Crystal record: K2Bi2Co2O7 (C2/m)

The starting structure is that of K2Sb2Al2O7 (P-3m1), with Al replaced by Co, and Sb replaced by Bi.

Method
VASP relaxed the atoms and the lattice in PBE+U, with PBE PAW potentials (O, K_sv, Co, Bi), a 520 eV cutoff, Gaussian smearing of 0.05 eV, U = 3.32 eV on Co d and 4×3×2 k-points along the computed cell's own vectors. r2SCAN was run once at that geometry, with no U, from the same starting spins. The spins are collinear and spin–orbit coupling is left out, so no moment has an orbital part. An atom's moment is the part within a sphere round it, so the atoms' moments needn't add up to the cell's. In a test, such moments on V to Ni lay typically 0.2 to 0.4 μB from measured ordered moments. In a test, a search of spin orders like the one below ended with antiparallel spins for three in four known antiferromagnets, and with parallel ones for seven in eight ferromagnets.

Computing times, on virtual CPUs of a shared Intel Xeon server
Method | k-points | Work | Runs | Total CPU time
PBE+U (VASP) | 4×3×2 | 1 cell of 26 atoms, relaxed | 20 | 16 h
r2SCAN (VASP) | 4×3×2 | 1 cell of 26 atoms, fixed geometry | 1 | 2.1 h
A total includes any relaxation, mostly from another method's geometry, and further runs for band edges, spin states, other properties or references, whose cells and meshes can differ.

A machine-learned potential finds that the relaxed structure, once disturbed, distorts and gains about 16 meV per atom or more. The PBE+U formation energy is against the pure elements, each relaxed by the same method but with no U on Co. It includes the fitted corrections of Wang et al. (2021) that the Materials Project uses: −0.687 eV for each O and −1.638 eV for each Co. In a test on known compounds, such values lay typically 0.05 eV per atom from measured enthalpies, and over 0.18 in one case of ten. It doesn't show whether the crystal is stable against other compounds.

Results
Property | Method and value
Net spin moment of the 26-atom cell | PBE+U gives 0.00 μB, r2SCAN gives 0.00 μB
Formation energy | PBE+U gives −1.534 eV/atom
Volume | PBE+U gives 19.74 Å³ per atom

In PBE+U the state given has antiparallel spins that cancel, and a gap at the computed k-points. Its spins started with sizes of 0.6 μB on Co. The cell was doubled to hold this order. The crystal was first relaxed from a start with parallel spins, and two other patterns of signs were then tried at that geometry. The lower lay 183 meV per atom of Co below the first state, so it was relaxed in its turn and is the one given. The first had parallel spins, with a net moment of 16.00 μB for this cell. An order that wasn't tried may lie lower. The relaxation kept the symmetry of the atoms and their starting spins. Any distortions of under 0.02 Å were then averaged out. The crystal started in the space group P-3m1 and ended in C2/m. That change may belong to this one state at 0 K, and need not be seen in a sample.

Structure
The crystal is monoclinic (C2/m). Its 26-atom cell in extended XYZ format, in Å:
26
Lattice="-6.0414 0 0 0 0.1778 -8.3468 0 -10.1842 0.2217" pbc="T T T"
O -3.021 -6.744 -5.708
O 0 -8.354 -2.306
O -1.475 -5.822 -2.329
O -4.496 -9.276 -5.685
O 0 0 0
O -1.545 -9.276 -5.685
O -4.566 -5.822 -2.329
O 0 -1.652 -5.819
O -3.021 -3.262 -2.417
O -4.496 -0.73 -2.44
O -1.475 -4.184 -5.796
O -3.021 -5.092 0.111
O -4.566 -4.184 -5.796
O -1.545 -0.73 -2.44
K 0 -6.733 -4.731
K -3.021 -8.366 -3.283
K -3.021 -1.64 -4.842
K 0 -3.274 -3.394
Co 0 0.058 -6.53
Co 0 -10.064 -1.595
Co -3.021 -5.034 -6.419
Co -3.021 -4.972 -1.706
Bi 0 -6.637 -1.101
Bi -3.021 -8.462 -6.913
Bi -3.021 -1.544 -1.212
Bi 0 -3.37 -7.024

Spin moments in μB, in the same order of atoms:
PBE+U: −0.15 −0.15 0.14 0.14 0.00 0.14 0.14 0.15 0.15 −0.14 −0.14 0.00 −0.14 −0.14 0.00 0.00 0.00 0.00 2.94 −2.94 −2.94 2.94 0.02 0.02 −0.02 −0.02
r2SCAN: −0.18 −0.18 0.18 0.18 0.02 0.18 0.18 0.16 0.16 −0.17 −0.17 0.02 −0.17 −0.17 0.00 0.00 0.00 0.00 2.85 −2.86 −2.86 2.85 0.01 0.01 −0.02 −0.02